Relaxed structures: C9H14Cl6N2O4

In C9H14Cl6N2O4, every Cl atom was replaced by F, Br or I. Each began in the structure of C9H14Cl6N2O4, and the atoms and the lattice relaxed within its symmetry.

C9H14Cl6N2O4 (P21), relaxed in rVV10:
{"group": "P2_1", "cell": {"a": 6.289, "b": 18.95, "c": 6.829, "beta": 96.41}, "sites": [["C", "2a", 0.1272, 0.2362, 0.6524], ["C", "2a", 0.1445, 0.8886, 0.7209], ["C", "2a", 0.147, 0.7657, 0.8459], ["C", "2a", 0.2435, 0.1656, 0.7344], ["C", "2a", 0.257, 0.462, 0.8146], ["C", "2a", 0.351, 0.8741, 0.6308], ["C", "2a", 0.3551, 0.7503, 0.7595], ["C", "2a", 0.3649, 0.3879, 0.8707], ["C", "2a", 0.3676, 0.6729, 0.705], ["Cl", "2a", 0.0309, 0.9582, 0.219], ["Cl", "2a", 0.1578, 0.1356, 0.9618], ["Cl", "2a", 0.1716, 0.098, 0.5481], ["Cl", "2a", 0.339, 0.5179, 0.026], ["Cl", "2a", 0.3457, 0.4995, 0.5973], ["Cl", "2a", 0.472, 0.6762, 0.2346], ["H", "2a", 0.0038, 0.8774, 0.6153], ["H", "2a", 0.007, 0.7524, 0.7417], ["H", "2a", 0.0177, 0.3504, 0.046], ["H", "2a", 0.1391, 0.9439, 0.768], ["H", "2a", 0.1402, 0.7358, 0.9822], ["H", "2a", 0.2406, 0.6584, 0.5887], ["H", "2a", 0.2456, 0.783, 0.4686], ["H", "2a", 0.2523, 0.8546, 0.0103], ["H", "2a", 0.349, 0.6408, 0.8352], ["H", "2a", 0.3555, 0.904, 0.4945], ["H", "2a", 0.4774, 0.1598, 0.3442], ["H", "2a", 0.4858, 0.2875, 0.4762], ["H", "2a", 0.492, 0.7656, 0.8657], ["H", "2a", 0.4924, 0.8876, 0.7329], ["N", "2a", 0.1298, 0.8422, 0.897], ["N", "2a", 0.3684, 0.7972, 0.5808], ["O", "2a", 0.0572, 0.7455, 0.2976], ["O", "2a", 0.2244, 0.2727, 0.5369], ["O", "2a", 0.2672, 0.3483, 0.9785], ["O", "2a", 0.4536, 0.879, 0.186]]}

C9H14Br6N2O4 (P21), held on the lattice of C9H14Cl6N2O4, relaxed in rVV10:
{"group": "P2_1", "cell": {"a": 6.291, "b": 18.946, "c": 6.83, "beta": 96.41}, "sites": [["Br", "2a", 0.0531, 0.9584, 0.2211], ["Br", "2a", 0.1532, 0.1337, 0.9869], ["Br", "2a", 0.1585, 0.0936, 0.5327], ["Br", "2a", 0.3587, 0.5177, 0.0517], ["Br", "2a", 0.3624, 0.5012, 0.5815], ["Br", "2a", 0.4479, 0.6799, 0.2356], ["C", "2a", 0.1261, 0.238, 0.6545], ["C", "2a", 0.1418, 0.7666, 0.8415], ["C", "2a", 0.1465, 0.8896, 0.7217], ["C", "2a", 0.241, 0.1683, 0.7357], ["C", "2a", 0.2632, 0.4584, 0.8168], ["C", "2a", 0.3515, 0.7505, 0.7601], ["C", "2a", 0.354, 0.874, 0.6353], ["C", "2a", 0.3606, 0.6731, 0.7062], ["C", "2a", 0.3645, 0.384, 0.8687], ["H", "2a", 0.0035, 0.7544, 0.7341], ["H", "2a", 0.0068, 0.8794, 0.6139], ["H", "2a", 0.0211, 0.3506, 0.0487], ["H", "2a", 0.1298, 0.7364, 0.9758], ["H", "2a", 0.1437, 0.9448, 0.77], ["H", "2a", 0.2344, 0.6592, 0.5889], ["H", "2a", 0.2474, 0.7845, 0.4693], ["H", "2a", 0.2489, 0.8536, 0.0098], ["H", "2a", 0.3375, 0.6413, 0.8361], ["H", "2a", 0.3624, 0.904, 0.5003], ["H", "2a", 0.4841, 0.2878, 0.4727], ["H", "2a", 0.4843, 0.1587, 0.3401], ["H", "2a", 0.4871, 0.7652, 0.8684], ["H", "2a", 0.4943, 0.8866, 0.7395], ["N", "2a", 0.127, 0.8426, 0.8953], ["N", "2a", 0.3695, 0.7975, 0.5829], ["O", "2a", 0.0569, 0.7489, 0.2932], ["O", "2a", 0.2213, 0.2741, 0.5364], ["O", "2a", 0.266, 0.3448, 0.9769], ["O", "2a", 0.4555, 0.8735, 0.19]]}
